Relaxed structures: In2S3

Films of In2S3 with (10-11) faces were cut to different thicknesses. Each has the bulk's composition, and bare surfaces. The in-plane lattice was held at the bulk's, and all atoms relaxed.

The (10-11) surface of In2S3 (R-3c), 5.5 Å film, relaxed in PBE (VASP):
10
Lattice="7.0949 0 0 -3.1284 5.8826 0 0 0 17.9653" pbc="T T F"
S -0.434 4.896 6.442
S 3.179 3.557 7.403
In 2.516 1.171 7.477
S 0.023 1.399 8.289
In -1.439 3.546 8.273
S 3.944 0.71 9.677
In 2.277 4.446 9.692
In 1.451 0.939 10.488
S -2.341 4.435 10.562
S 1.272 3.096 11.524

The (10-11) surface of In2S3 (R-3c), 11.0 Å film, relaxed in PBE (VASP):
20
Lattice="7.0949 0 0 -3.1284 5.8826 0 0 0 23.4567" pbc="T T F"
S -0.123 4.974 6.928
S 3.192 3.386 7.054
S -0.408 1.132 7.575
In 2.127 1.249 7.914
In -1.564 3.293 8.198
In 1.93 5.002 8.62
S 3.901 1.077 9.815
S -2.357 4.599 10.266
S 1.081 3.123 10.452
In 1.819 0.863 11.41
In -0.981 3.356 12.047
S -0.243 1.096 13.005
S 0.066 5.503 13.191
S 4.032 3.142 13.642
In 2.874 5.1 14.836
In 2.402 0.926 15.259
In -1.289 2.969 15.543
S 1.246 3.087 15.882
S 4.741 0.832 16.403
S -2.167 5.128 16.529
